Crystal record: Li2Ag2Cl3Br (R3m)

The starting structure is that of LiCl (Fm-3m), with 1/2 of the Li replaced by Ag and 1/4 of the Cl replaced by Br in one ordered arrangement.

How was it computed?
PBEsol: plane-wave DFT (Quantum ESPRESSO), gave the structure
HSE06+D3(BJ): hybrid DFT (VASP), at the PBEsol geometry
PET-OMat-S: machine-learned potential, relaxed for itself

Computing times, on virtual CPUs of a shared server
Method | k-points | One run
PBEsol (Quantum ESPRESSO) | 7×7×7 | 2.9 min on 6 CPUs
HSE06+D3(BJ) (VASP) | 4×4×4 | not given
PET-OMat-S | n/a | under 1 s on 1 CPU
One run is the wall time to compute the 8-atom cell from scratch, at fixed geometry with those k-points, plus any analysis of its bands, orbitals and charges, which differs between methods.

The formation energy's elemental references include the Br2 molecule.

What does the calculation predict?
Property | Method and value
Band gap (eV) | PBEsol gives 2.35, HSE06+D3(BJ) gives 3.99
Formation energy (eV/atom) | PBEsol gives −1.100, PET-OMat-S gives −1.185
Volume per atom (Å³) | PBEsol gives 19.28, PET-OMat-S gives 20.64
Bulk modulus (GPa) | PBEsol gives 41

In PBEsol the gap is indirect; the valence edge is mainly Ag d and Cl p; the conduction edge is mainly Ag s and Cl s.

What is known of its stability?
At 0 K, PBEsol finds no imaginary vibration at the zone centre, though PET-OMat-S finds it unstable, with imaginary vibration at the zone centre (down to 45i cm⁻¹).

Where are the atoms?
data_Li2Ag2Cl3Br
_symmetry_space_group_name_H-M 'R3m'
_symmetry_Int_Tables_number 160
_cell_length_a 3.787
_cell_length_b 3.787
_cell_length_c 37.246
_cell_angle_alpha 90
_cell_angle_beta 90
_cell_angle_gamma 120
loop_
_atom_site_label
_atom_site_fract_x
_atom_site_fract_y
_atom_site_fract_z
Li1 0 0 0.0007
Li2 0 0 0.496
Cl1 0 0 0.1262
Cl2 0 0 0.3724
Cl3 0 0 0.6307
Br1 0 0 0.8724
Ag1 0 0 0.2529
Ag2 0 0 0.7487